Relaxed structures: TiH2

Hydrostatic pressure was applied to TiH2. The atoms and the lattice relaxed at each pressure.

TiH2 (Fm-3m), at 6 GPa, relaxed in PBE (VASP):
{"group": "Fm-3m", "cell": {"a": 4.365}, "sites": [["H", "8c", 0.25, 0.25, 0.25], ["Ti", "4a", 0, 0, 0]]}

TiH2 (Fm-3m), at 9 GPa, relaxed in PBE (VASP):
{"group": "Fm-3m", "cell": {"a": 4.339}, "sites": [["H", "8c", 0.25, 0.25, 0.25], ["Ti", "4a", 0, 0, 0]]}
